Computed properties of La2Au4CdGe (R-3m)

This crystal was derived from La2Au4HgGe (R-3m; itself made from LaAu2Tl by substitution) by replacing Hg by Cd.

How was it computed?
Structure relaxed by PBEsol in the program VASP. Relaxed separately: the machine-learned potential SevenNet-l3i5.

Computing times, on virtual CPUs of a shared server
Method | k-points | One run
PBEsol (VASP) | 8×8×8 | 2.6 min on 6 CPUs
SevenNet-l3i5 | n/a | under 1 s on 1 CPU
One run is the wall time to compute the 8-atom cell from scratch, at fixed geometry with those k-points, plus any analysis of its bands, orbitals and charges, which differs between methods.

The density of states is a broadened average over interpolated bands, and can be 20% or more from the value at the Fermi level itself. The k-mesh alone can make changes of about 3% in the density of states, so its trend here is hardly resolved.

Where are the atoms?
Trigonal, R-3m (No. 166, hexagonal axes), with a = 4.786 Å, c = 26.764 Å
Ge 3b (0, 0, 1/2)
La 6c (0, 0, 0.2484)
Au 6c (0, 0, 0.1330), 6c (0, 0, 0.3629)
Cd 3a (0, 0, 0)

What does the calculation predict?
Formation energy (eV/atom): PBEsol gives −0.602, SevenNet-l3i5 gives −0.659
Volume per atom (Å³): PBEsol gives 22.13, SevenNet-l3i5 gives 23.58
Bulk modulus (GPa): SevenNet-l3i5 gives 75
Density of states at E_F (states/eV per atom): PBEsol gives 0.46

It has no band gap in PBEsol.

What is known of its stability?
At 0 K, SevenNet-l3i5 finds a vibration that is very soft or unstable.